Relaxed structures: Pt2AgGa

In Pt2AgGa, one Ga atom in 8 was replaced by Al, Si or Ge. All runs used one cell of 32 atoms, in which the atoms and the lattice relaxed.

Pt2AgGa (P4/mmm), relaxed in r2SCAN+SOC:
{"group": "P4/mmm", "cell": {"a": 2.89, "c": 7.359}, "sites": [["Ag", "1c", 0.5, 0.5, 0], ["Ga", "1d", 0.5, 0.5, 0.5], ["Pt", "2g", 0, 0, 0.2807]]}

Pt2AgGa (P4/mmm), relaxed in HSE06:
{"group": "P4/mmm", "cell": {"a": 2.901, "c": 7.336}, "sites": [["Ag", "1c", 0.5, 0.5, 0], ["Ga", "1d", 0.5, 0.5, 0.5], ["Pt", "2g", 0, 0, 0.2824]]}

Pt2AgGa (P4/mmm), relaxed in HISS:
{"group": "P4/mmm", "cell": {"a": 2.892, "c": 7.322}, "sites": [["Ag", "1c", 0.5, 0.5, 0], ["Ga", "1d", 0.5, 0.5, 0.5], ["Pt", "2g", 0, 0, 0.2837]]}

Al substituting for Ga in Pt2AgGa (P4/mmm), 1 in 8, relaxed in r2SCAN:
{"group": "I4/mmm", "cell": {"a": 8.185, "c": 14.681}, "sites": [["Ag", "4d", 0, 0.5, 0.25], ["Ag", "4e", 0, 0, 0.2503], ["Ag", "8f", 0.25, 0.25, 0.25], ["Al", "2a", 0, 0, 0], ["Ga", "2b", 0, 0, 0.5], ["Ga", "4c", 0, 0.5, 0], ["Ga", "8h", 0.2491, 0.2491, 0], ["Pt", "16n", 0, 0.2487, 0.1092], ["Pt", "16n", 0, 0.2503, 0.3908]]}

Al substituting for Ga in Pt2AgGa (P4/mmm), 1 in 8, relaxed in PBEsol:
{"group": "I4/mmm", "cell": {"a": 8.143, "c": 14.539}, "sites": [["Ag", "4d", 0, 0.5, 0.25], ["Ag", "4e", 0, 0, 0.2503], ["Ag", "8f", 0.25, 0.25, 0.25], ["Al", "2a", 0, 0, 0], ["Ga", "2b", 0, 0, 0.5], ["Ga", "4c", 0, 0.5, 0], ["Ga", "8h", 0.2492, 0.2492, 0], ["Pt", "16n", 0, 0.2489, 0.1106], ["Pt", "16n", 0, 0.2502, 0.3894]]}

Al substituting for Ga in Pt2AgGa (P4/mmm), 1 in 8, relaxed in r2SCAN+SOC:
{"group": "I4/mmm", "cell": {"a": 8.167, "c": 14.719}, "sites": [["Ag", "4d", 0, 0.5, 0.25], ["Ag", "4e", 0, 0, 0.2504], ["Ag", "8f", 0.25, 0.25, 0.25], ["Al", "2a", 0, 0, 0], ["Ga", "2b", 0, 0, 0.5], ["Ga", "4c", 0, 0.5, 0], ["Ga", "8h", 0.2491, 0.2491, 0], ["Pt", "16n", 0, 0.2488, 0.1095], ["Pt", "16n", 0, 0.2503, 0.3906]]}

Al substituting for Ga in Pt2AgGa (P4/mmm), 1 in 8, relaxed in HSE06:
{"group": "I4/mmm", "cell": {"a": 8.198, "c": 14.668}, "sites": [["Ag", "4d", 0, 0.5, 0.25], ["Ag", "4e", 0, 0, 0.2503], ["Ag", "8f", 0.25, 0.25, 0.25], ["Al", "2a", 0, 0, 0], ["Ga", "2b", 0, 0, 0.5], ["Ga", "4c", 0, 0.5, 0], ["Ga", "8h", 0.2494, 0.2494, 0], ["Pt", "16n", 0, 0.2485, 0.1085], ["Pt", "16n", 0, 0.2503, 0.3914]]}

Al substituting for Ga in Pt2AgGa (P4/mmm), 1 in 8, relaxed in HISS:
{"group": "I4/mmm", "cell": {"a": 8.174, "c": 14.642}, "sites": [["Ag", "4d", 0, 0.5, 0.25], ["Ag", "4e", 0, 0, 0.2502], ["Ag", "8f", 0.25, 0.25, 0.25], ["Al", "2a", 0, 0, 0], ["Ga", "2b", 0, 0, 0.5], ["Ga", "4c", 0, 0.5, 0], ["Ga", "8h", 0.2493, 0.2493, 0], ["Pt", "16n", 0, 0.2487, 0.1079], ["Pt", "16n", 0, 0.2502, 0.392]]}

Si substituting for Ga in Pt2AgGa (P4/mmm), 1 in 8, relaxed in r2SCAN:
{"group": "I4/mmm", "cell": {"a": 8.172, "c": 14.712}, "sites": [["Ag", "4d", 0, 0.5, 0.25], ["Ag", "4e", 0, 0, 0.25], ["Ag", "8f", 0.25, 0.25, 0.25], ["Ga", "2b", 0, 0, 0.5], ["Ga", "4c", 0, 0.5, 0], ["Ga", "8h", 0.2462, 0.2462, 0.5], ["Pt", "16n", 0, 0.2453, 0.1061], ["Pt", "16n", 0, 0.251, 0.3897], ["Si", "2a", 0, 0, 0]]}

Si substituting for Ga in Pt2AgGa (P4/mmm), 1 in 8, relaxed in PBEsol:
{"group": "I4/mmm", "cell": {"a": 8.131, "c": 14.564}, "sites": [["Ag", "4d", 0, 0.5, 0.25], ["Ag", "4e", 0, 0, 0.2499], ["Ag", "8f", 0.25, 0.25, 0.25], ["Ga", "2b", 0, 0, 0.5], ["Ga", "4c", 0, 0.5, 0], ["Ga", "8h", 0.2462, 0.2462, 0.5], ["Pt", "16n", 0, 0.2455, 0.1076], ["Pt", "16n", 0, 0.251, 0.3883], ["Si", "2a", 0, 0, 0]]}

Si substituting for Ga in Pt2AgGa (P4/mmm), 1 in 8, relaxed in r2SCAN+SOC:
{"group": "I4/mmm", "cell": {"a": 8.153, "c": 14.753}, "sites": [["Ag", "4d", 0, 0.5, 0.25], ["Ag", "4e", 0, 0, 0.2499], ["Ag", "8f", 0.25, 0.25, 0.25], ["Ga", "2b", 0, 0, 0.5], ["Ga", "4c", 0, 0.5, 0], ["Ga", "8h", 0.2462, 0.2462, 0.5], ["Pt", "16n", 0, 0.2454, 0.1063], ["Pt", "16n", 0, 0.251, 0.3894], ["Si", "2a", 0, 0, 0]]}

Si substituting for Ga in Pt2AgGa (P4/mmm), 1 in 8, relaxed in HSE06:
{"group": "I4/mmm", "cell": {"a": 8.179, "c": 14.721}, "sites": [["Ag", "4d", 0, 0.5, 0.25], ["Ag", "4e", 0, 0, 0.2501], ["Ag", "8f", 0.25, 0.25, 0.25], ["Ga", "2b", 0, 0, 0.5], ["Ga", "4c", 0, 0.5, 0], ["Ga", "8h", 0.2463, 0.2463, 0.5], ["Pt", "16n", 0, 0.2448, 0.1055], ["Pt", "16n", 0, 0.2511, 0.3904], ["Si", "2a", 0, 0, 0]]}

Si substituting for Ga in Pt2AgGa (P4/mmm), 1 in 8, relaxed in HISS:
{"group": "I4/mmm", "cell": {"a": 8.153, "c": 14.699}, "sites": [["Ag", "4d", 0, 0.5, 0.25], ["Ag", "4e", 0, 0, 0.2502], ["Ag", "8f", 0.25, 0.25, 0.25], ["Ga", "2b", 0, 0, 0.5], ["Ga", "4c", 0, 0.5, 0], ["Ga", "8h", 0.2464, 0.2464, 0.5], ["Pt", "16n", 0, 0.2448, 0.105], ["Pt", "16n", 0, 0.2511, 0.3911], ["Si", "2a", 0, 0, 0]]}

Ge substituting for Ga in Pt2AgGa (P4/mmm), 1 in 8, relaxed in r2SCAN:
{"group": "I4/mmm", "cell": {"a": 8.183, "c": 14.745}, "sites": [["Ag", "4d", 0, 0.5, 0.25], ["Ag", "4e", 0, 0, 0.2498], ["Ag", "8f", 0.25, 0.25, 0.25], ["Ga", "2b", 0, 0, 0.5], ["Ga", "4c", 0, 0.5, 0], ["Ga", "8h", 0.2466, 0.2466, 0.5], ["Ge", "2a", 0, 0, 0], ["Pt", "16n", 0, 0.2492, 0.1081], ["Pt", "16n", 0, 0.2503, 0.3899]]}

Ge substituting for Ga in Pt2AgGa (P4/mmm), 1 in 8, relaxed in PBEsol:
{"group": "I4/mmm", "cell": {"a": 8.129, "c": 14.641}, "sites": [["Ag", "4d", 0, 0.5, 0.25], ["Ag", "4e", 0, 0, 0.2496], ["Ag", "8f", 0.25, 0.25, 0.25], ["Ga", "2b", 0, 0, 0.5], ["Ga", "4c", 0, 0.5, 0], ["Ga", "8h", 0.2466, 0.2466, 0.5], ["Ge", "2a", 0, 0, 0], ["Pt", "16n", 0, 0.2492, 0.1097], ["Pt", "16n", 0, 0.2502, 0.3883]]}

Ge substituting for Ga in Pt2AgGa (P4/mmm), 1 in 8, relaxed in r2SCAN+SOC:
{"group": "I4/mmm", "cell": {"a": 8.158, "c": 14.807}, "sites": [["Ag", "4d", 0, 0.5, 0.25], ["Ag", "4e", 0, 0, 0.2497], ["Ag", "8f", 0.25, 0.25, 0.25], ["Ga", "2b", 0, 0, 0.5], ["Ga", "4c", 0, 0.5, 0], ["Ga", "8h", 0.2465, 0.2465, 0.5], ["Ge", "2a", 0, 0, 0], ["Pt", "16n", 0, 0.2493, 0.1084], ["Pt", "16n", 0, 0.2502, 0.3895]]}

Ge substituting for Ga in Pt2AgGa (P4/mmm), 1 in 8, relaxed in HSE06:
{"group": "I4/mmm", "cell": {"a": 8.191, "c": 14.751}, "sites": [["Ag", "4d", 0, 0.5, 0.25], ["Ag", "4e", 0, 0, 0.2499], ["Ag", "8f", 0.25, 0.25, 0.25], ["Ga", "2b", 0, 0, 0.5], ["Ga", "4c", 0, 0.5, 0], ["Ga", "8h", 0.2466, 0.2466, 0.5], ["Ge", "2a", 0, 0, 0], ["Pt", "16n", 0, 0.2487, 0.1073], ["Pt", "16n", 0, 0.2504, 0.3905]]}

Ge substituting for Ga in Pt2AgGa (P4/mmm), 1 in 8, relaxed in HISS:
{"group": "I4/mmm", "cell": {"a": 8.165, "c": 14.727}, "sites": [["Ag", "4d", 0, 0.5, 0.25], ["Ag", "4e", 0, 0, 0.25], ["Ag", "8f", 0.25, 0.25, 0.25], ["Ga", "2b", 0, 0, 0.5], ["Ga", "4c", 0, 0.5, 0], ["Ga", "8h", 0.2467, 0.2467, 0.5], ["Ge", "2a", 0, 0, 0], ["Pt", "16n", 0, 0.2486, 0.1067], ["Pt", "16n", 0, 0.2504, 0.3912]]}
